Relaxed structures: Mn4FeRu3Ni4Ga4

A uniaxial stress strained Mn4FeRu3Ni4Ga4 along [111]. Positive strain is tensile. The atoms and the rest of the lattice relaxed, so that the only stress is the imposed one.

Mn4FeRu3Ni4Ga4 (P-43m), spin-polarized, relaxed in r2SCAN:
{"group": "P-43m", "cell": {"a": 5.846}, "sites": [["Fe", "1a", 0, 0, 0], ["Ga", "4e", 0.2446, 0.2446, 0.2446], ["Mn", "4e", 0.2458, 0.2458, 0.7542], ["Ni", "1b", 0.5, 0.5, 0.5], ["Ni", "3d", 0, 0, 0.5], ["Ru", "3c", 0, 0.5, 0.5]]}

Mn4FeRu3Ni4Ga4 (P-43m), -0.75% uniaxial strain along [111], spin-polarized, relaxed in r2SCAN:
{"group": "R3m", "cell": {"a": 8.282, "c": 10.05}, "sites": [["Fe", "3a", 0, 0, 0.7499], ["Ga", "3a", 0, 0, 0.5049], ["Ga", "9b", 0.0073, 0.5037, 0.4979], ["Mn", "3a", 0, 0, 0.9961], ["Mn", "9b", 0.1694, 0.3389, 0.335], ["Ni", "3a", 0, 0, 0.2501], ["Ni", "9b", 0.0001, 0.5, 0.2501], ["Ru", "9b", 0, 0.5, 0.75]]}

Mn4FeRu3Ni4Ga4 (P-43m), -0.75% uniaxial strain along [111], spin-polarized, relaxed in PBEsol:
{"group": "R3m", "cell": {"a": 8.218, "c": 9.971}, "sites": [["Fe", "3a", 0, 0, 0.75], ["Ga", "3a", 0, 0, 0.5055], ["Ga", "9b", 0.0082, 0.5041, 0.4976], ["Mn", "3a", 0, 0, 0.9964], ["Mn", "9b", 0.1692, 0.3383, 0.3348], ["Ni", "3a", 0, 0, 0.2501], ["Ni", "9b", 0.0001, 0.5, 0.2501], ["Ru", "9b", 0.0001, 0.5001, 0.7501]]}

Mn4FeRu3Ni4Ga4 (P-43m), +0.75% uniaxial strain along [111], spin-polarized, relaxed in r2SCAN:
{"group": "R3m", "cell": {"a": 8.254, "c": 10.202}, "sites": [["Fe", "3a", 0, 0, 0.2499], ["Ga", "3a", 0, 0, 0.4941], ["Ga", "9b", 0.1702, 0.3404, 0.8348], ["Mn", "3a", 0, 0, 0.0044], ["Mn", "9b", 0.0055, 0.5028, 0.9989], ["Ni", "3a", 0, 0, 0.7502], ["Ni", "9b", 0.0001, 0.5, 0.7501], ["Ru", "9b", 0, 0.5, 0.25]]}

Mn4FeRu3Ni4Ga4 (P-43m), +0.75% uniaxial strain along [111], spin-polarized, relaxed in PBEsol:
{"group": "R3m", "cell": {"a": 8.188, "c": 10.122}, "sites": [["Fe", "3a", 0, 0, 0.25], ["Ga", "3a", 0, 0, 0.4934], ["Ga", "9b", 0.1706, 0.3413, 0.835], ["Mn", "3a", 0, 0, 0.0039], ["Mn", "9b", 0.005, 0.5025, 0.999], ["Ni", "3a", 0, 0, 0.7501], ["Ni", "9b", 0.0001, 0.5, 0.7501], ["Ru", "9b", 0.0001, 0.5001, 0.2501]]}

Mn4FeRu3Ni4Ga4 (P-43m), +1.5% uniaxial strain along [111], spin-polarized, relaxed in r2SCAN:
{"group": "R3m", "cell": {"a": 8.24, "c": 10.278}, "sites": [["Fe", "3a", 0, 0, 0.2498], ["Ga", "3a", 0, 0, 0.4935], ["Ga", "9b", 0.1701, 0.3403, 0.8344], ["Mn", "3a", 0, 0, 0.0046], ["Mn", "9b", 0.0055, 0.5028, 0.9991], ["Ni", "3a", 0, 0, 0.7503], ["Ni", "9b", 0.0001, 0.5001, 0.7503], ["Ru", "9b", 0.0001, 0.5, 0.25]]}

Mn4FeRu3Ni4Ga4 (P-43m), +1.5% uniaxial strain along [111], spin-polarized, relaxed in PBEsol:
{"group": "R3m", "cell": {"a": 8.173, "c": 10.198}, "sites": [["Fe", "3a", 0, 0, 0.25], ["Ga", "3a", 0, 0, 0.4927], ["Ga", "9b", 0.1706, 0.3411, 0.8346], ["Mn", "3a", 0, 0, 0.004], ["Mn", "9b", 0.005, 0.5025, 0.9993], ["Ni", "3a", 0, 0, 0.7503], ["Ni", "9b", 0.0002, 0.5001, 0.7502], ["Ru", "9b", 0.0002, 0.5001, 0.2503]]}

Mn4FeRu3Ni4Ga4 (P-43m), +1.5% uniaxial strain along [111], other dimensions held, spin-polarized, relaxed in r2SCAN:
{"group": "R3m", "cell": {"a": 8.268, "c": 10.278}, "sites": [["Fe", "3a", 0, 0, 0.2498], ["Ga", "3a", 0, 0, 0.4938], ["Ga", "9b", 0.1701, 0.3403, 0.8345], ["Mn", "3a", 0, 0, 0.0045], ["Mn", "9b", 0.0055, 0.5027, 0.9991], ["Ni", "3a", 0, 0, 0.7503], ["Ni", "9b", 0.0001, 0.5, 0.7502], ["Ru", "9b", 0.0001, 0.5, 0.25]]}

Mn4FeRu3Ni4Ga4 (P-43m), +1.5% uniaxial strain along [111], other dimensions held, spin-polarized, relaxed in PBEsol:
{"group": "R3m", "cell": {"a": 8.203, "c": 10.198}, "sites": [["Fe", "3a", 0, 0, 0.25], ["Ga", "3a", 0, 0, 0.493], ["Ga", "9b", 0.1706, 0.3411, 0.8348], ["Mn", "3a", 0, 0, 0.0039], ["Mn", "9b", 0.005, 0.5025, 0.9992], ["Ni", "3a", 0, 0, 0.7502], ["Ni", "9b", 0.0001, 0.5001, 0.7501], ["Ru", "9b", 0.0002, 0.5001, 0.2502]]}
